Computed properties of Nb2Mo3W (P3m1)

Nb2Mo3W was built from NbMo2 (P-3m1; itself made from Mo by substitution) by replacing 25% of the Mo by W in an ordered pattern.

How was it computed?
The geometry is from PBE (Quantum ESPRESSO, 50 Ry cutoff) under symmetry constraints. Values from the machine-learned potential PET-MAD-S 1.6 and LDA (VASP) follow a separate relaxation.

Computing times, on virtual CPUs of a shared server
Method | k-points | One run
PBE (Quantum ESPRESSO) | 9×9×6 | 2.2 min on 6 CPUs
LDA (VASP) | 9×9×6 | not given
SCAN (VASP) | 9×9×6 | not given
PET-MAD-S 1.6 | n/a | 1.4 s on 1 CPU
One run is the wall time to compute the 6-atom cell from scratch, at fixed geometry with those k-points, plus any analysis of its bands, orbitals and charges, which differs between methods.

The density of states is a broadened average over interpolated bands, and can be 20% or more from the value at the Fermi level itself.

Where are the atoms?
The crystal is trigonal (P3m1). Its primitive cell in POSCAR format:
Nb2Mo3W
1.0
4.525 0 0
-2.2625 3.9188 0
0 0 5.5768
Nb W Mo
2 1 3
Direct
0 0 0.0014
0 0 0.5014
0.6667 0.3333 0.3298
0.6667 0.3333 0.8306
0.3333 0.6667 0.1691
0.3333 0.6667 0.6677

What is known of its stability?
At 0 K, PET-MAD-S 1.6 finds no imaginary vibration in a supercell of 48 atoms.

What does the calculation predict?
Property | PBE | PET-MAD-S 1.6 | LDA
Formation energy (eV/atom) | −0.077 | −0.042 | −0.068
Volume per atom (Å³) | 16.48 | 16.49 | 15.84
Bulk modulus (GPa) | n/a | 171 | n/a
Density of states within 0.4 eV of E_F (states/eV per atom) | 0.57 | n/a | 0.55

It has no band gap in PBE, and the states at the Fermi level are mainly Mo d and Nb d.